Computed properties of LaFePtGe2 (I-4m2)

This crystal was derived from LaFePtSi2 (I-4m2; itself made from LaIr2Si2 by substitution) by replacing Si by Ge.

We optimised the atoms and lattice with plane-wave PBE in VASP, keeping the symmetry. For comparison we relaxed it with the machine-learned potential MACE-MPA-0.

Computing times, on virtual CPUs of a shared server
Method | k-points | One run
PBE (VASP) | 9×9×9 | 2.4 min on 8 CPUs
MACE-MPA-0 | n/a | under 1 s on 1 CPU
One run is the wall time to compute the 5-atom cell from scratch, at fixed geometry with those k-points, plus any analysis of its bands, orbitals and charges, which differs between methods.

The density of states is a broadened average over interpolated bands, and can be 20% or more from the value at the Fermi level itself. The spins were started parallel, and another order may lie lower.

The crystal is tetragonal (I-4m2). Its primitive cell in extended XYZ format, in Å:
5
Lattice="0 -4.3189 0 -4.3189 0 0 2.1595 -2.1595 -5.1118" pbc="T T T"
Ge 0 -4.319 -3.795
Ge -2.159 -2.159 -1.317
Fe -2.159 -4.319 -2.556
La 0 0 0
Pt 0 -2.159 -2.556

Property | PBE | MACE-MPA-0
Formation energy (eV/atom) | −0.675 | −0.686
Spin moment per atom (μB) | 0.47 | n/a
Volume per atom (Å³) | 19.07 | 18.75
Bulk modulus (GPa) | n/a | 87
Density of states at E_F (states/eV per atom) | 0.92 | n/a

It has no band gap in PBE, and the states at the Fermi level are mainly Fe d.

At 0 K, MACE-MPA-0 finds no imaginary vibration in a supercell of 40 atoms.